MnAuFeO4 (Pnma)

The starting structure is that of AgCuVO4 (Pnma), with Cu replaced by Fe, Ag replaced by Au, and V replaced by Mn.

VASP relaxed the atoms and the lattice in PBE+U, with PBE PAW potentials (O, Mn_pv, Fe_pv, Au), a 520 eV cutoff, Gaussian smearing of 0.05 eV, U = 3.9 eV on Mn d, U = 5.3 eV on Fe d and 2×4×4 k-points along the computed cell's own vectors. r2SCAN was run once at that geometry, with no U, from the same starting spins. The spins are collinear and spin–orbit coupling is left out, so no moment has an orbital part. An atom's moment is the part within a sphere round it, so the atoms' moments needn't add up to the cell's. In a test, such moments on V to Ni lay typically 0.2 to 0.4 μB from measured ordered moments. In a test, a search of spin orders like the one below ended with antiparallel spins for three in four known antiferromagnets, and with parallel ones for seven in eight ferromagnets.

Computing times, on virtual CPUs of a shared Intel Xeon server
Method | k-points | Work | Runs | Total CPU time
PBE+U (VASP) | 2×4×4 | 1 cell of 28 atoms, relaxed | 10 | 9.3 h
r2SCAN (VASP) | 2×4×4 | 1 cell of 28 atoms, fixed geometry | 1 | 1.9 h
A total includes any relaxation, mostly from another method's geometry, and further runs for band edges, spin states, other properties or references, whose cells and meshes can differ.

A machine-learned potential finds that the relaxed structure, once disturbed, distorts and gains about 153 meV per atom or more. The atoms moved far, or the cell changed much in shape, as it relaxed. So its bonds may not be those of the starting structure. In a metal, r2SCAN tends to overstate moments. The PBE+U formation energy is against the pure elements, each relaxed by the same method but with no U on Mn or Fe. It includes the fitted corrections of Wang et al. (2021) that the Materials Project uses: −0.687 eV for each O, −1.668 eV for each Mn and −2.256 eV for each Fe. In a test on known compounds, such values lay typically 0.05 eV per atom from measured enthalpies, and over 0.18 in one case of ten. It doesn't show whether the crystal is stable against other compounds.

Property | Method and value
Net spin moment of the 28-atom cell | PBE+U gives 32.01 μB, r2SCAN gives 32.00 μB
Formation energy | PBE+U gives −1.137 eV/atom
Volume | PBE+U gives 12.02 Å³ per atom

In PBE+U the state given has antiparallel spins that don't cancel, and no gap or one of under 0.1 eV. Its spins started with sizes of 5 μB on Mn and 5 μB on Fe. The crystal was first relaxed from a start with parallel spins, and two other patterns of signs were then tried at that geometry. The first state is the one given. The nearest other had antiparallel spins that cancel, and lay 13 meV per atom of Fe or Mn above it. An order that wasn't tried may lie lower. The relaxation kept the symmetry of the atoms and their starting spins. Any distortions of under 0.02 Å were then averaged out.

The crystal is orthorhombic, Pnma (No. 62), with a = 10.002 Å, b = 6.021 Å, c = 5.590 Å. These and the sites are of the conventional cell, and the computed one has 28 atoms.

Element | Site | Position | Spin moment in PBE+U (μB) | Spin moment in r2SCAN (μB)
O | 4c | 0.1042, 1/4, 0.1387 | 0.02 | 0.08
O | 4c | 0.0877, 3/4, 0.2011 | 0.08 | 0.19
O | 8d | 0.1598, 0.0051, 0.7643 | −0.14 | −0.08
Mn | 4c | 0.2235, 3/4, 0.4562 | 4.15 | 3.97
Fe | 4a | 0, 0, 0 | 4.26 | 4.03
Au | 4c | 0.1247, 1/4, 0.4961 | −0.37 | −0.32